Relaxed structures: PdTe2

In PdTe2, every Pd atom was replaced by Ni, Hf or Pt. Each began in the structure of PdTe2, and the atoms and the lattice relaxed within its symmetry.

PdTe2 (P-3m1), relaxed in optB88-vdW (SIESTA):
{"group": "P-3m1", "cell": {"a": 4.093, "c": 5.373}, "sites": [["Pd", "1a", 0, 0, 0], ["Te", "2d", "1/3", "2/3", 0.2644]]}

PtTe2 (P-3m1), relaxed in optB88-vdW (SIESTA) (doubtful: it relaxed to a cell whose proportions differ from the given one's by over 8%):
{"group": "P-3m1", "cell": {"a": 4.082, "c": 5.536}, "sites": [["Pt", "1a", 0, 0, 0], ["Te", "2d", "1/3", "2/3", 0.2561]]}

HfTe2 (P-3m1), held on the lattice of PdTe2, relaxed in PBE+D3(BJ) (VASP):
{"group": "P-3m1", "cell": {"a": 4.045, "c": 5.045}, "sites": [["Hf", "1a", 0, 0, 0], ["Te", "2d", "1/3", "2/3", 0.2907]]}

HfTe2 (P-3m1), held on the lattice of PdTe2, relaxed in optB88-vdW (SIESTA):
{"group": "P-3m1", "cell": {"a": 4.093, "c": 5.373}, "sites": [["Hf", "1a", 0, 0, 0], ["Te", "2d", "1/3", "2/3", 0.2845]]}
